Relaxed structures: Rb2LaYTe4

In Rb2LaYTe4, a fraction x of the Rb atoms was replaced by K. Every composition used one cell of 8 atoms with 2 of these sites, and the atoms and the lattice relaxed.

Rb2LaYTe4 (P2/m), relaxed in LDA (GPAW):
{"group": "P2/m", "cell": {"a": 7.799, "b": 4.501, "c": 8.645, "beta": 107.47}, "sites": [["La", "1f", 0, 0.5, 0.5], ["Rb", "1a", 0, 0, 0], ["Rb", "1e", 0.5, 0.5, 0], ["Te", "2m", 0.2474, 0, 0.7095], ["Te", "2n", 0.2753, 0.5, 0.2952], ["Y", "1g", 0.5, 0, 0.5]]}

Rb2LaYTe4 (P2/m), relaxed in r2SCAN+D3(BJ)-ATM (our DFT code):
{"group": "P2/m", "cell": {"a": 7.983, "b": 4.606, "c": 8.853, "beta": 107.45}, "sites": [["La", "1f", 0, 0.5, 0.5], ["Rb", "1a", 0, 0, 0], ["Rb", "1e", 0.5, 0.5, 0], ["Te", "2m", 0.2463, 0, 0.7077], ["Te", "2n", 0.2754, 0.5, 0.2969], ["Y", "1g", 0.5, 0, 0.5]]}

Rb2LaYTe4 (P2/m), relaxed in vdW-DF-cx (SIESTA):
{"group": "P2/m", "cell": {"a": 7.924, "b": 4.571, "c": 8.869, "beta": 107.27}, "sites": [["La", "1f", 0, 0.5, 0.5], ["Rb", "1a", 0, 0, 0], ["Rb", "1e", 0.5, 0.5, 0], ["Te", "2m", 0.2473, 0, 0.7082], ["Te", "2n", 0.276, 0.5, 0.2967], ["Y", "1g", 0.5, 0, 0.5]]}

KRbLaYTe4 (P2/m), relaxed in PBEsol (our DFT code):
{"group": "P2/m", "cell": {"a": 7.878, "b": 4.549, "c": 8.678, "beta": 107.63}, "sites": [["K", "1a", 0, 0, 0], ["La", "1f", 0, 0.5, 0.5], ["Rb", "1e", 0.5, 0.5, 0], ["Te", "2m", 0.2459, 0, 0.7096], ["Te", "2n", 0.2728, 0.5, 0.2931], ["Y", "1g", 0.5, 0, 0.5]]}

KRbLaYTe4 (P2/m), relaxed in LDA (GPAW):
{"group": "P2/m", "cell": {"a": 7.781, "b": 4.492, "c": 8.513, "beta": 107.75}, "sites": [["K", "1a", 0, 0, 0], ["La", "1f", 0, 0.5, 0.5], ["Rb", "1e", 0.5, 0.5, 0], ["Te", "2m", 0.2471, 0, 0.7126], ["Te", "2n", 0.2719, 0.5, 0.2902], ["Y", "1g", 0.5, 0, 0.5]]}

KRbLaYTe4 (P2/m), relaxed in r2SCAN+D3(BJ)-ATM (our DFT code):
{"group": "P2/m", "cell": {"a": 7.964, "b": 4.597, "c": 8.717, "beta": 107.74}, "sites": [["K", "1a", 0, 0, 0], ["La", "1f", 0, 0.5, 0.5], ["Rb", "1e", 0.5, 0.5, 0], ["Te", "2m", 0.2459, 0, 0.7108], ["Te", "2n", 0.2719, 0.5, 0.2918], ["Y", "1g", 0.5, 0, 0.5]]}

KRbLaYTe4 (P2/m), relaxed in vdW-DF-cx (SIESTA):
{"group": "P2/m", "cell": {"a": 7.904, "b": 4.563, "c": 8.745, "beta": 107.55}, "sites": [["K", "1a", 0, 0, 0], ["La", "1f", 0, 0.5, 0.5], ["Rb", "1e", 0.5, 0.5, 0], ["Te", "2m", 0.2466, 0, 0.7111], ["Te", "2n", 0.2725, 0.5, 0.2919], ["Y", "1g", 0.5, 0, 0.5]]}

K2LaYTe4 (P2/m), relaxed in PBEsol (our DFT code):
{"group": "P2/m", "cell": {"a": 7.85, "b": 4.532, "c": 8.502, "beta": 107.91}, "sites": [["K", "1a", 0, 0, 0], ["K", "1e", 0.5, 0.5, 0], ["La", "1f", 0, 0.5, 0.5], ["Te", "2m", 0.2493, 0, 0.7164], ["Te", "2n", 0.2727, 0.5, 0.2884], ["Y", "1g", 0.5, 0, 0.5]]}

K2LaYTe4 (P2/m), relaxed in LDA (GPAW):
{"group": "P2/m", "cell": {"a": 7.751, "b": 4.473, "c": 8.318, "beta": 108.07}, "sites": [["K", "1a", 0, 0, 0], ["K", "1e", 0.5, 0.5, 0], ["La", "1f", 0, 0.5, 0.5], ["Te", "2m", 0.251, 0, 0.7203], ["Te", "2n", 0.2718, 0.5, 0.2847], ["Y", "1g", 0.5, 0, 0.5]]}

K2LaYTe4 (P2/m), relaxed in r2SCAN+D3(BJ)-ATM (our DFT code):
{"group": "P2/m", "cell": {"a": 7.935, "b": 4.578, "c": 8.522, "beta": 108.05}, "sites": [["K", "1a", 0, 0, 0], ["K", "1e", 0.5, 0.5, 0], ["La", "1f", 0, 0.5, 0.5], ["Te", "2m", 0.2497, 0, 0.7182], ["Te", "2n", 0.2719, 0.5, 0.2867], ["Y", "1g", 0.5, 0, 0.5]]}

K2LaYTe4 (P2/m), relaxed in vdW-DF-cx (SIESTA):
{"group": "P2/m", "cell": {"a": 7.877, "b": 4.546, "c": 8.564, "beta": 107.82}, "sites": [["K", "1a", 0, 0, 0], ["K", "1e", 0.5, 0.5, 0], ["La", "1f", 0, 0.5, 0.5], ["Te", "2m", 0.2502, 0, 0.7181], ["Te", "2n", 0.2725, 0.5, 0.287], ["Y", "1g", 0.5, 0, 0.5]]}
